Relaxed structures: Mg3In

One point defect at a time was put into Mg3In: Mg vacancy; In-on-Mg antisite; Mg-on-In antisite. The perfect cell has 24 atoms. Its lattice was held, and the atoms relaxed.

A neutral Mg vacancy in Mg3In (P63/mmc), 24-atom cell, relaxed in r2SCAN:
23
Lattice="6.2638 0 5.2345 -3.1319 5.4246 5.2345 -3.1319 -5.4246 5.2345" pbc="T T T"
Mg -1.563 0.905 3.947
Mg 1.603 1.028 3.946
Mg 0.016 -1.79 3.953
Mg -3.132 -3.627 6.543
In -0.004 -3.634 6.515
Mg 4.695 -0.902 6.538
In -3.132 1.797 6.543
Mg -1.563 4.522 6.549
Mg -1.543 -0.953 6.632
Mg 1.547 -0.955 6.62
Mg 0.001 1.792 6.566
In 3.136 1.791 6.571
Mg 1.529 -4.397 9.14
Mg -4.701 0.905 9.139
Mg 3.116 3.635 9.134
In -3.161 -1.792 9.155
In 3.161 -1.792 9.166
Mg -1.556 0.865 9.163
Mg 1.556 0.865 9.158
In 0 3.661 9.16
Mg -1.547 -0.955 11.701
Mg 1.543 -0.953 11.689
Mg -0.001 1.792 11.755

A neutral Mg vacancy in Mg3In (P63/mmc), 24-atom cell, relaxed in PBEsol:
23
Lattice="6.2437 0 5.2358 -3.1218 5.4072 5.2358 -3.1218 -5.4072 5.2358" pbc="T T T"
Mg 1.606 1.042 3.949
Mg 0.021 -1.783 3.954
Mg -1.561 0.905 3.95
Mg -3.122 -3.616 6.545
In -0.002 -3.626 6.517
Mg 4.678 -0.902 6.538
In -3.122 1.788 6.545
Mg -1.537 -0.955 6.642
Mg 1.543 -0.958 6.631
Mg -0.003 1.785 6.57
In 3.123 1.781 6.573
Mg -1.556 4.505 6.551
Mg 1.516 -4.365 9.14
Mg -4.682 0.905 9.139
Mg 3.101 3.624 9.136
In -3.154 -1.786 9.157
In 3.154 -1.786 9.169
Mg -1.548 0.86 9.165
Mg 1.548 0.86 9.16
In 0 3.652 9.163
Mg -1.543 -0.958 11.694
Mg 1.537 -0.955 11.684
Mg 0.003 1.785 11.756

A neutral In-on-Mg antisite in Mg3In (P63/mmc), 24-atom cell, relaxed in r2SCAN:
24
Lattice="6.2638 0 5.2345 -3.1319 5.4246 5.2345 -3.1319 -5.4246 5.2345" pbc="T T T"
Mg 0.032 -1.794 3.919
Mg 1.581 0.965 3.928
Mg -1.556 0.889 3.951
In 0.003 -3.658 6.465
Mg -3.132 -3.649 6.543
Mg -1.564 -0.936 6.548
Mg 1.56 -0.911 6.541
Mg 4.701 -0.903 6.538
In -3.132 1.803 6.543
Mg -1.569 4.522 6.548
Mg -0.002 1.809 6.555
In 3.129 1.766 6.621
In 3.199 -1.815 9.149
Mg -4.708 0.889 9.135
Mg -1.57 0.898 9.137
Mg 1.551 -4.46 9.158
In -3.199 -1.815 9.172
In 0 -1.731 9.16
Mg 1.57 0.898 9.183
In 0 3.642 9.16
Mg 3.099 3.63 9.167
Mg -1.56 -0.911 11.779
Mg 1.564 -0.936 11.773
Mg 0.002 1.809 11.766

A neutral In-on-Mg antisite in Mg3In (P63/mmc), 24-atom cell, relaxed in PBEsol:
24
Lattice="6.2437 0 5.2358 -3.1218 5.4072 5.2358 -3.1218 -5.4072 5.2358" pbc="T T T"
Mg 0.03 -1.79 3.922
Mg -1.555 0.891 3.949
Mg 1.576 0.96 3.93
Mg -3.122 -3.631 6.545
In 0.004 -3.647 6.475
Mg 1.558 -0.913 6.547
Mg 4.684 -0.902 6.54
In -3.122 1.796 6.545
Mg -1.562 4.505 6.55
Mg -1.561 -0.933 6.552
Mg -0.002 1.803 6.555
In 3.118 1.76 6.614
Mg -4.688 0.891 9.14
Mg -1.565 0.898 9.142
Mg 1.546 -4.447 9.159
In -3.188 -1.805 9.174
In 3.188 -1.805 9.151
In 0 -1.736 9.163
Mg 1.565 0.898 9.183
In 0 3.632 9.163
Mg 3.092 3.617 9.168
Mg -1.558 -0.913 11.779
Mg 1.561 -0.933 11.774
Mg 0.002 1.803 11.771

A neutral Mg-on-In antisite in Mg3In (P63/mmc), 24-atom cell, relaxed in r2SCAN:
{"group": "R32", "cell": {"a": 10.849, "c": 15.703}, "sites": [["In", "6c", 0, 0, 0.3336], ["In", "9e", 0, 0.3343, 0.5], ["Mg", "3a", 0, 0, 0], ["Mg", "9d", 0, 0.4986, 0], ["Mg", "9e", 0, 0.8334, 0.5], ["Mg", "18f", 0.0005, 0.5013, 0.3337], ["Mg", "18f", 0.0011, 0.8343, 0.1662]]}

A neutral Mg-on-In antisite in Mg3In (P63/mmc), 24-atom cell, relaxed in PBEsol:
{"group": "R32", "cell": {"a": 10.814, "c": 15.708}, "sites": [["In", "6c", 0, 0, 0.3336], ["In", "9e", 0, 0.3341, 0.5], ["Mg", "3a", 0, 0, 0], ["Mg", "9d", 0, 0.4981, 0], ["Mg", "9e", 0, 0.8337, 0.5], ["Mg", "18f", 0.0005, 0.501, 0.3336], ["Mg", "18f", 0.001, 0.8345, 0.1663]]}
